Relaxed structures: Ti3In2

Films of Ti3In2 with (0001) faces were cut to different thicknesses. Each has the bulk's composition, and bare surfaces. Indices refer to the conventional cell of the ordered crystal (R-3m). On the cubic axes of the simpler crystal in which Ti and In aren't told apart, (0001) is of the type {111}. The in-plane lattice was held at the bulk's, and all atoms relaxed.

The (0001) surface of Ti3In2 (R-3m), 4.9 Å film, spin-polarized, relaxed in PBEsol:
5
Lattice="4.6507 0 0 -2.3254 4.0276 0 0 0 16.9946" pbc="T T F"
In 2.325 1.343 6.626
Ti 0 0 7.677
Ti 0 2.685 8.497
Ti 2.325 1.343 9.318
In 0 0 10.369

The (0001) surface of Ti3In2 (R-3m), 9.8 Å film, spin-polarized, relaxed in PBEsol:
10
Lattice="4.6507 0 0 -2.3254 4.0276 0 0 0 21.8724" pbc="T T F"
Ti 0 0 6.835
In 2.325 1.343 7.226
Ti 0 2.685 8.456
In 0 0 9.549
Ti 2.325 1.343 10.501
Ti 0 2.685 11.372
In 0 0 12.324
Ti 2.325 1.343 13.417
In 0 2.685 14.647
Ti 0 0 15.038

The (0001) surface of Ti3In2 (R-3m), 14.6 Å film, spin-polarized, relaxed in PBEsol:
15
Lattice="4.6507 0 0 -2.3254 4.0276 0 0 0 26.7502" pbc="T T F"
Ti 0 0 6.842
In 2.325 1.343 7.23
Ti 0 2.685 8.45
In 0 0 9.567
Ti 2.325 1.343 10.476
Ti 0 2.685 11.352
In 0 0 12.38
Ti 2.325 1.343 13.375
In 0 2.685 14.371
Ti 0 0 15.399
Ti 2.325 1.343 16.275
In 0 2.685 17.183
Ti 0 0 18.3
In 2.325 1.343 19.52
Ti 0 2.685 19.908
